Tetragonal Hf4RuN5 from first principles

This crystal was built from Hf4NbN5 (I4/mmm; itself made from HfN by substitution) by replacing Nb by Ru.

The geometry is from PBE (VASP, 520 eV cutoff) under symmetry constraints. Single-point runs followed with LAK (VASP). Values from the machine-learned potential PET-MAD-S 1.6 follow a separate relaxation.

Computing times, on virtual CPUs of a shared server
Method | k-points | One run
PBE (VASP) | 9×9×9 | 4.4 min on 2 CPUs
LAK (VASP) | 9×9×9 | 4.8 min on 8 CPUs
PET-MAD-S 1.6 | n/a | under 1 s on 1 CPU
One run is the wall time to compute the 10-atom cell from scratch, at fixed geometry with those k-points, plus any analysis of its bands, orbitals and charges, which differs between methods.

The density of states is a broadened average over interpolated bands, and can be 20% or more from the value at the Fermi level itself.

{"space_group": "I4/mmm (No. 139)", "abc_angstrom": [3.188, 3.188, 22.477], "angles": [90, 90, 90], "sites": [["N", "2b", 0, 0, 0.5], ["N", "4e", 0, 0, 0.0991], ["N", "4e", 0, 0, 0.3028], ["Ru", "2a", 0, 0, 0], ["Hf", "4e", 0, 0, 0.4079], ["Hf", "4e", 0, 0, 0.2007]]}

Method | Formation energy (eV/atom) | Volume per atom (Å³) | Bulk modulus (GPa) | Density of states at E_F (states/eV per atom)
PBE | −1.335 | 11.42 | n/a | 0.34
PET-MAD-S 1.6 | −1.469 | 11.36 | 229 | n/a
LAK | n/a | n/a | n/a | 0.22

It has no band gap in PBE, and the states at the Fermi level are mainly Ru d and Hf d.

At 0 K, PET-MAD-S 1.6 finds it unstable, with imaginary vibration at the zone centre (down to 180i cm⁻¹).